Relaxed structures: Ga2AlN3

In Ga2AlN3, every Ga atom was replaced by Sc, As or Y. Each began in the structure of Ga2AlN3, and the atoms and the lattice relaxed within its symmetry.

Sc2AlN3 (R3), relaxed in PBEsol (VASP):
{"group": "R3", "cell": {"a": 6.146, "c": 13.426}, "sites": [["Al", "3a", 0, 0, 0.3388], ["Al", "3a", 0, 0, 0.6823], ["N", "3a", 0, 0, 0.1874], ["N", "3a", 0, 0, 0.5356], ["N", "3a", 0, 0, 0.8595], ["N", "9b", 0.0061, 0.6468, 0.022], ["Sc", "3a", 0, 0, 0.0192], ["Sc", "9b", 0.0035, 0.6761, 0.5171]]}

Sc2AlN3 (R3), held on the lattice of Ga2AlN3, relaxed in PBEsol (VASP):
{"group": "R3", "cell": {"a": 5.468, "c": 15.38}, "sites": [["Al", "3a", 0, 0, 0.3281], ["Al", "3a", 0, 0, 0.6685], ["N", "3a", 0, 0, 0.207], ["N", "3a", 0, 0, 0.5507], ["N", "3a", 0, 0, 0.877], ["N", "9b", 0.0041, 0.6405, 0.0344], ["Sc", "3a", 0, 0, 0.0042], ["Sc", "9b", 0.0045, 0.6763, 0.5005]]}
